Relaxed structures: ZnTiO3

One point defect at a time was put into ZnTiO3: Ti vacancy; Li interstitial. The perfect cell has 40 atoms. Its lattice was held, and the atoms relaxed.

A neutral Ti vacancy in ZnTiO3 (R-3), 40-atom cell, spin-polarized, relaxed in PBEsol (Quantum ESPRESSO):
{"group": "R3", "cell": {"a": 10.127, "c": 13.828}, "sites": [["O", "9b", 0.0056, 0.3455, 0.2417], ["O", "9b", 0.0085, 0.83, 0.5808], ["O", "9b", 0.0129, 0.854, 0.2454], ["O", "9b", 0.0178, 0.6713, 0.0898], ["O", "9b", 0.021, 0.1752, 0.0858], ["O", "9b", 0.1529, 0.6932, 0.5856], ["O", "9b", 0.1584, 0.4803, 0.0881], ["O", "9b", 0.1655, 0.0041, 0.7452], ["Ti", "3a", 0, 0, 0.1459], ["Ti", "9b", 0.1653, 0.8284, 0.1861], ["Ti", "9b", 0.1678, 0.3475, 0.4788], ["Zn", "3a", 0, 0, 0.3638], ["Zn", "3a", 0, 0, 0.6581], ["Zn", "9b", 0.1674, 0.8293, 0.6925], ["Zn", "9b", 0.1677, 0.3373, 0.9732]]}

A neutral Li interstitial in ZnTiO3 (R-3), 40-atom cell, relaxed in PBEsol (Quantum ESPRESSO):
{"group": "R-3", "cell": {"a": 10.127, "c": 13.828}, "sites": [["Li", "3a", 0, 0, 0], ["O", "18f", 0.0067, 0.3497, 0.2453], ["O", "18f", 0.0084, 0.8213, 0.5778], ["O", "18f", 0.0121, 0.8502, 0.2525], ["O", "18f", 0.0183, 0.1679, 0.0892], ["Ti", "6c", 0, 0, 0.1703], ["Ti", "18f", 0.0013, 0.4976, 0.8513], ["Zn", "6c", 0, 0, 0.3729], ["Zn", "18f", 0.0031, 0.5032, 0.6396]]}
